Relaxed structures: Pb4SnS5

In Pb4SnS5, every Pb atom was replaced by Zn or Cd. Each began in the structure of Pb4SnS5, and the atoms and the lattice relaxed within its symmetry.

Pb4SnS5 (I4/mmm), relaxed in r2SCAN (our DFT code):
{"group": "I4/mmm", "cell": {"a": 4.203, "c": 29.722}, "sites": [["Pb", "4e", 0, 0, 0.1998], ["Pb", "4e", 0, 0, 0.401], ["S", "2b", 0, 0, 0.5], ["S", "4e", 0, 0, 0.0977], ["S", "4e", 0, 0, 0.2994], ["Sn", "2a", 0, 0, 0]]}

Pb4SnS5 (I4/mmm), relaxed in HSEsol (our DFT code):
{"group": "I4/mmm", "cell": {"a": 4.152, "c": 29.358}, "sites": [["Pb", "4e", 0, 0, 0.1998], ["Pb", "4e", 0, 0, 0.4009], ["S", "2b", 0, 0, 0.5], ["S", "4e", 0, 0, 0.0978], ["S", "4e", 0, 0, 0.2995], ["Sn", "2a", 0, 0, 0]]}

Pb4SnS5 (I4/mmm), relaxed in HSE06 (our DFT code):
{"group": "I4/mmm", "cell": {"a": 4.2, "c": 29.701}, "sites": [["Pb", "4e", 0, 0, 0.1999], ["Pb", "4e", 0, 0, 0.4011], ["S", "2b", 0, 0, 0.5], ["S", "4e", 0, 0, 0.0978], ["S", "4e", 0, 0, 0.2995], ["Sn", "2a", 0, 0, 0]]}

Pb4SnS5 (I4/mmm), relaxed in LDA (SIESTA):
{"group": "I4/mmm", "cell": {"a": 4.137, "c": 29.253}, "sites": [["Pb", "4e", 0, 0, 0.1995], ["Pb", "4e", 0, 0, 0.4005], ["S", "2b", 0, 0, 0.5], ["S", "4e", 0, 0, 0.098], ["S", "4e", 0, 0, 0.2996], ["Sn", "2a", 0, 0, 0]]}

Zn4SnS5 (I4/mmm), unstable to distortion according to a learned potential, relaxed in PBEsol (our DFT code):
{"group": "I4/mmm", "cell": {"a": 3.689, "c": 25.539}, "sites": [["S", "2b", 0, 0, 0.5], ["S", "4e", 0, 0, 0.1058], ["S", "4e", 0, 0, 0.298], ["Sn", "2a", 0, 0, 0], ["Zn", "4e", 0, 0, 0.2026], ["Zn", "4e", 0, 0, 0.3925]]}

Zn4SnS5 (I4/mmm), unstable to distortion according to a learned potential, relaxed in HSEsol (our DFT code):
{"group": "I4/mmm", "cell": {"a": 3.696, "c": 25.517}, "sites": [["S", "2b", 0, 0, 0.5], ["S", "4e", 0, 0, 0.1062], ["S", "4e", 0, 0, 0.2979], ["Sn", "2a", 0, 0, 0], ["Zn", "4e", 0, 0, 0.2025], ["Zn", "4e", 0, 0, 0.3925]]}

Zn4SnS5 (I4/mmm), unstable to distortion according to a learned potential, relaxed in HSE06 (our DFT code):
{"group": "I4/mmm", "cell": {"a": 3.74, "c": 25.807}, "sites": [["S", "2b", 0, 0, 0.5], ["S", "4e", 0, 0, 0.1067], ["S", "4e", 0, 0, 0.2977], ["Sn", "2a", 0, 0, 0], ["Zn", "4e", 0, 0, 0.2025], ["Zn", "4e", 0, 0, 0.3919]]}

Zn4SnS5 (I4/mmm), unstable to distortion according to a learned potential, relaxed in LDA (SIESTA):
{"group": "I4/mmm", "cell": {"a": 3.658, "c": 25.268}, "sites": [["S", "2b", 0, 0, 0.5], ["S", "4e", 0, 0, 0.1064], ["S", "4e", 0, 0, 0.2982], ["Sn", "2a", 0, 0, 0], ["Zn", "4e", 0, 0, 0.2028], ["Zn", "4e", 0, 0, 0.3937]]}

Cd4SnS5 (I4/mmm), relaxed in r2SCAN (our DFT code):
{"group": "I4/mmm", "cell": {"a": 3.909, "c": 27.557}, "sites": [["Cd", "4e", 0, 0, 0.2012], ["Cd", "4e", 0, 0, 0.3967], ["S", "2b", 0, 0, 0.5], ["S", "4e", 0, 0, 0.1028], ["S", "4e", 0, 0, 0.2992], ["Sn", "2a", 0, 0, 0]]}

Cd4SnS5 (I4/mmm), relaxed in PBEsol (our DFT code):
{"group": "I4/mmm", "cell": {"a": 3.866, "c": 27.285}, "sites": [["Cd", "4e", 0, 0, 0.2012], ["Cd", "4e", 0, 0, 0.3968], ["S", "2b", 0, 0, 0.5], ["S", "4e", 0, 0, 0.1024], ["S", "4e", 0, 0, 0.2992], ["Sn", "2a", 0, 0, 0]]}

Cd4SnS5 (I4/mmm), relaxed in HSEsol (our DFT code):
{"group": "I4/mmm", "cell": {"a": 3.864, "c": 27.234}, "sites": [["Cd", "4e", 0, 0, 0.2013], ["Cd", "4e", 0, 0, 0.3968], ["S", "2b", 0, 0, 0.5], ["S", "4e", 0, 0, 0.1029], ["S", "4e", 0, 0, 0.2992], ["Sn", "2a", 0, 0, 0]]}

Cd4SnS5 (I4/mmm), relaxed in HSE06 (our DFT code):
{"group": "I4/mmm", "cell": {"a": 3.909, "c": 27.567}, "sites": [["Cd", "4e", 0, 0, 0.2012], ["Cd", "4e", 0, 0, 0.3965], ["S", "2b", 0, 0, 0.5], ["S", "4e", 0, 0, 0.1029], ["S", "4e", 0, 0, 0.2991], ["Sn", "2a", 0, 0, 0]]}

Cd4SnS5 (I4/mmm), relaxed in LDA (SIESTA):
{"group": "I4/mmm", "cell": {"a": 3.832, "c": 26.999}, "sites": [["Cd", "4e", 0, 0, 0.2016], ["Cd", "4e", 0, 0, 0.3977], ["S", "2b", 0, 0, 0.5], ["S", "4e", 0, 0, 0.1032], ["S", "4e", 0, 0, 0.2994], ["Sn", "2a", 0, 0, 0]]}

Cd4SnS5 (I4/mmm), held on the lattice of Pb4SnS5, relaxed in r2SCAN (our DFT code):
{"group": "I4/mmm", "cell": {"a": 4.204, "c": 29.721}, "sites": [["Cd", "4e", 0, 0, 0.2024], ["Cd", "4e", 0, 0, 0.3866], ["S", "2b", 0, 0, 0.5], ["S", "4e", 0, 0, 0.1104], ["S", "4e", 0, 0, 0.2958], ["Sn", "2a", 0, 0, 0]]}

Cd4SnS5 (I4/mmm), held on the lattice of Pb4SnS5, relaxed in PBEsol (our DFT code):
{"group": "I4/mmm", "cell": {"a": 4.15, "c": 29.35}, "sites": [["Cd", "4e", 0, 0, 0.2018], ["Cd", "4e", 0, 0, 0.389], ["S", "2b", 0, 0, 0.5], ["S", "4e", 0, 0, 0.1076], ["S", "4e", 0, 0, 0.2967], ["Sn", "2a", 0, 0, 0]]}

Cd4SnS5 (I4/mmm), held on the lattice of Pb4SnS5, relaxed in HSEsol (our DFT code):
{"group": "I4/mmm", "cell": {"a": 4.153, "c": 29.357}, "sites": [["Cd", "4e", 0, 0, 0.2024], ["Cd", "4e", 0, 0, 0.3868], ["S", "2b", 0, 0, 0.5], ["S", "4e", 0, 0, 0.1106], ["S", "4e", 0, 0, 0.2959], ["Sn", "2a", 0, 0, 0]]}

Cd4SnS5 (I4/mmm), held on the lattice of Pb4SnS5, relaxed in HSE06 (our DFT code):
{"group": "I4/mmm", "cell": {"a": 4.201, "c": 29.7}, "sites": [["Cd", "4e", 0, 0, 0.2027], ["Cd", "4e", 0, 0, 0.3852], ["S", "2b", 0, 0, 0.5], ["S", "4e", 0, 0, 0.112], ["S", "4e", 0, 0, 0.2954], ["Sn", "2a", 0, 0, 0]]}

Cd4SnS5 (I4/mmm), held on the lattice of Pb4SnS5, relaxed in LDA (SIESTA):
{"group": "I4/mmm", "cell": {"a": 4.136, "c": 29.247}, "sites": [["Cd", "4e", 0, 0, 0.2024], ["Cd", "4e", 0, 0, 0.3893], ["S", "2b", 0, 0, 0.5], ["S", "4e", 0, 0, 0.1086], ["S", "4e", 0, 0, 0.2965], ["Sn", "2a", 0, 0, 0]]}
